Relaxed structures: InGaPSb

One point defect at a time was put into InGaPSb: Ga vacancy; In-on-P antisite. The perfect cell has 32 atoms. Its lattice was held, and the atoms relaxed.

A neutral Ga vacancy in InGaPSb (Pmm2), 32-atom cell, relaxed in PBEsol (VASP):
{"group": "Fmm2", "cell": {"a": 16.743, "b": 17.013, "c": 12.059}, "sites": [["Ga", "4a", 0, 0, 0.0086], ["Ga", "8b", 0.25, 0.25, 0.0127], ["Ga", "8c", 0, 0.2423, 0.5064], ["Ga", "8d", 0.2452, 0, 0.0174], ["In", "16e", 0.114, 0.1254, 0.2401], ["In", "16e", 0.1276, 0.1208, 0.7276], ["P", "8d", 0.1203, 0, 0.1184], ["P", "8d", 0.128, 0, 0.6028], ["P", "16e", 0.1237, 0.2497, 0.1166], ["Sb", "8c", 0, 0.0977, 0.4122], ["Sb", "8c", 0, 0.1277, 0.8806], ["Sb", "16e", 0.2478, 0.1241, 0.3852]]}

A neutral In-on-P antisite in InGaPSb (Pmm2), 32-atom cell, relaxed in PBEsol (VASP):
{"group": "Fmm2", "cell": {"a": 16.743, "b": 17.013, "c": 12.059}, "sites": [["Ga", "8d", 0.1189, 0, 0.1326], ["Ga", "8d", 0.1426, 0, 0.644], ["Ga", "16e", 0.1256, 0.2477, 0.1365], ["In", "4a", 0, 0, 0.7393], ["In", "8c", 0, 0.1195, 0.3673], ["In", "8c", 0, 0.1394, 0.8546], ["In", "16e", 0.2482, 0.1262, 0.361], ["P", "4a", 0, 0, 0.2415], ["P", "8b", 0.25, 0.25, 0.2407], ["P", "8c", 0, 0.2384, 0.2389], ["P", "8d", 0.2372, 0, 0.2442], ["Sb", "16e", 0.1238, 0.125, 0.0057], ["Sb", "16e", 0.1262, 0.1241, 0.5155]]}
